Relaxed structures: La8P3NTe4

One point defect at a time was put into La8P3NTe4: Te vacancy (site 2 of 2); Te interstitial; La interstitial. The perfect cell has 32 atoms. Its lattice was held, and the atoms relaxed.

La8P3NTe4 (R-3m), relaxed in r2SCAN:
{"group": "R-3m", "cell": {"a": 8.577, "c": 22.275}, "sites": [["La", "6c", 0, 0, 0.2389], ["La", "18h", 0.0186, 0.5093, 0.235], ["N", "3b", 0, 0, 0.5], ["P", "9d", 0, 0.5, 0.5], ["Te", "3a", 0, 0, 0], ["Te", "9e", 0, 0.5, 0]]}

La8P3NTe4 (R-3m), relaxed in PBEsol:
{"group": "R-3m", "cell": {"a": 8.438, "c": 22.003}, "sites": [["La", "6c", 0, 0, 0.2394], ["La", "18h", 0.0189, 0.5094, 0.2353], ["N", "3b", 0, 0, 0.5], ["P", "9d", 0, 0.5, 0.5], ["Te", "3a", 0, 0, 0], ["Te", "9e", 0, 0.5, 0]]}

A neutral Te vacancy (site 2 of 2) in La8P3NTe4 (R-3m), 32-atom cell, relaxed in r2SCAN:
{"group": "C2/m", "cell": {"a": 14.855, "b": 8.577, "c": 15.654, "beta": 108.44}, "sites": [["La", "4i", 0.1187, 0, 0.3603], ["La", "4i", 0.1195, 0.5, 0.8569], ["La", "4i", 0.1263, 0, 0.8511], ["La", "4i", 0.1279, 0.5, 0.353], ["La", "8j", 0.1365, 0.2305, 0.6462], ["La", "8j", 0.1372, 0.2618, 0.1481], ["N", "4i", 0.2488, 0, 0.7466], ["P", "4i", 0.2485, 0.5, 0.7449], ["P", "8j", 0.0006, 0.2503, 0.251], ["Te", "2a", 0, 0, 0], ["Te", "2b", 0, 0.5, 0], ["Te", "2d", 0, 0.5, 0.5], ["Te", "4e", 0.25, 0.25, 0], ["Te", "4f", 0.25, 0.25, 0.5]]}

A neutral Te vacancy (site 2 of 2) in La8P3NTe4 (R-3m), 32-atom cell, relaxed in PBEsol:
{"group": "C2/m", "cell": {"a": 14.616, "b": 8.438, "c": 15.457, "beta": 108.37}, "sites": [["La", "4i", 0.1194, 0, 0.3604], ["La", "4i", 0.1195, 0.5, 0.8575], ["La", "4i", 0.1264, 0, 0.8523], ["La", "4i", 0.1279, 0.5, 0.3536], ["La", "8j", 0.1371, 0.23, 0.6466], ["La", "8j", 0.1372, 0.2622, 0.1479], ["N", "4i", 0.2472, 0, 0.746], ["P", "4i", 0.248, 0.5, 0.7444], ["P", "8j", 0.0005, 0.2498, 0.2512], ["Te", "2a", 0, 0, 0], ["Te", "2b", 0, 0.5, 0], ["Te", "2d", 0, 0.5, 0.5], ["Te", "4e", 0.25, 0.25, 0], ["Te", "4f", 0.25, 0.25, 0.5]]}

A neutral Te interstitial in La8P3NTe4 (R-3m), 32-atom cell, relaxed in r2SCAN:
33
Lattice="4.2884 7.4277 0 4.2884 -7.4277 0 -4.2884 2.4759 -14.8503" pbc="T T T"
Te 0.029 2.522 -14.815
Te -2.089 6.192 -14.815
La 2.351 1.357 -12.883
La -0.187 -2.402 -12.756
La -2.173 1.039 -12.756
La 0.233 5.086 -12.705
N 2.203 6.223 -12.04
P -2.081 3.75 -11.076
P 4.127 0.142 -11.003
Te 0.302 0.174 -10.962
P 2.186 3.503 -11.003
La 2.117 6.174 -9.665
La 4.366 2.521 -9.449
La 2.365 -1.309 -9.309
La 0.049 2.703 -9.309
Te 0.021 -2.419 -7.392
Te -2.085 1.227 -7.392
Te 2.218 1.281 -7.363
Te 4.43 -2.394 -7.148
La 0.071 0.041 -5.296
La 2.061 -3.762 -5.216
La 4.345 0.234 -5.174
La 2.375 3.646 -5.174
P 2.204 -1.209 -3.702
P 0.055 2.513 -3.702
N 4.358 2.516 -3.747
P 2.208 6.226 -3.725
La 6.36 1.306 -2.219
La 2.345 1.354 -2.19
La 4.311 4.855 -2.219
La 4.38 -2.423 -2.12
Te 2.179 -3.694 -0.259
Te 0.116 0.067 -0.156

A neutral Te interstitial in La8P3NTe4 (R-3m), 32-atom cell, relaxed in PBEsol:
33
Lattice="4.2192 7.3078 0 4.2192 -7.3078 0 -4.2192 2.4359 -14.6689" pbc="T T T"
Te 0.024 2.482 -14.635
Te -2.058 6.088 -14.635
La 2.316 1.337 -12.736
La -0.16 -2.374 -12.607
La -2.136 1.048 -12.607
La 0.212 4.994 -12.558
N 2.166 6.122 -11.878
P -2.05 3.688 -10.96
P 4.064 0.133 -10.876
P 2.147 3.453 -10.876
Te 0.294 0.17 -10.834
La 2.085 6.075 -9.517
La 4.295 2.48 -9.331
La 2.326 -1.291 -9.194
La 0.045 2.659 -9.194
Te 0.016 -2.378 -7.303
Te -2.052 1.203 -7.303
Te 2.179 1.258 -7.285
Te 4.361 -2.354 -7.045
La 2.026 -3.702 -5.161
La 0.07 0.04 -5.241
La 4.274 0.23 -5.118
La 2.336 3.586 -5.118
P 2.17 -1.191 -3.656
P 0.054 2.474 -3.656
N 4.287 2.475 -3.687
P 2.17 6.125 -3.681
La 2.315 1.336 -2.164
La 6.253 1.292 -2.183
La 4.246 4.769 -2.183
La 4.307 -2.385 -2.079
Te 2.148 -3.632 -0.228
Te 0.12 0.069 -0.172

A neutral La interstitial in La8P3NTe4 (R-3m), 32-atom cell, relaxed in r2SCAN:
33
Lattice="4.2884 7.4277 0 4.2884 -7.4277 0 -4.2884 2.4759 -14.8503" pbc="T T T"
Te 2.123 6.178 -14.842
La 2.122 1.225 -12.797
La -0.043 4.927 -12.759
La -0.019 -2.337 -12.708
La -2.034 1.152 -12.708
P -2.194 3.685 -11.348
N -0.142 -0.082 -11.184
P 2.143 3.755 -11.245
P 0.036 7.406 -11.245
La 1.88 -0.887 -9.9
La 0.171 2.071 -9.9
La 4.095 2.364 -9.665
La 2.212 6.229 -9.685
La 2.38 -3.578 -8.592
Te 2.127 1.228 -7.388
Te 4.18 5.01 -7.346
Te 2.14 8.543 -7.346
Te 0.308 5.13 -7.119
La 0.017 0.01 -5.21
La 4.271 0.212 -5.078
La 2.319 3.593 -5.078
La 1.92 -3.843 -5.006
N 4.294 2.479 -3.732
P 4.288 -4.958 -3.635
P 2.139 -1.235 -3.635
P 6.434 -1.237 -3.634
La 4.277 -2.482 -2.075
La 2.228 1.286 -2.111
La 6.355 1.279 -2.113
La 4.285 4.864 -2.113
Te 6.429 -3.711 -0.007
Te 0.014 0.008 -0.01
Te 4.289 -0.005 -0.007

A neutral La interstitial in La8P3NTe4 (R-3m), 32-atom cell, relaxed in PBEsol:
33
Lattice="4.2192 7.3078 0 4.2192 -7.3078 0 -4.2192 2.4359 -14.6689" pbc="T T T"
Te 2.071 6.068 -14.664
La 2.052 1.185 -12.661
La -0.047 -2.324 -12.578
La -2.036 1.121 -12.578
La -0.059 4.838 -12.592
N -0.138 -0.08 -11.104
P -2.183 3.611 -11.13
P 2.093 3.643 -11.1
P -0.018 7.299 -11.1
La 1.77 -0.902 -9.792
La 0.104 1.984 -9.792
La 2.137 6.106 -9.585
La 4.066 2.347 -9.5
La 2.528 -3.412 -8.39
Te 2.085 1.204 -7.322
Te 4.135 4.913 -7.304
Te 2.103 8.433 -7.304
Te 0.486 5.152 -6.954
La 0.022 0.012 -5.181
La 1.901 -3.774 -4.974
La 4.196 0.248 -5.003
La 2.313 3.51 -5.003
N 4.259 2.459 -3.661
P 4.211 -4.88 -3.598
P 2.099 -1.221 -3.598
P 6.333 -1.216 -3.597
La 2.179 1.258 -2.083
La 6.24 1.257 -2.087
La 4.209 4.775 -2.087
La 4.211 -2.441 -2.042
Te 0 0 -0.014
Te 4.196 -0.002 -0.007
Te 2.096 3.635 -0.007
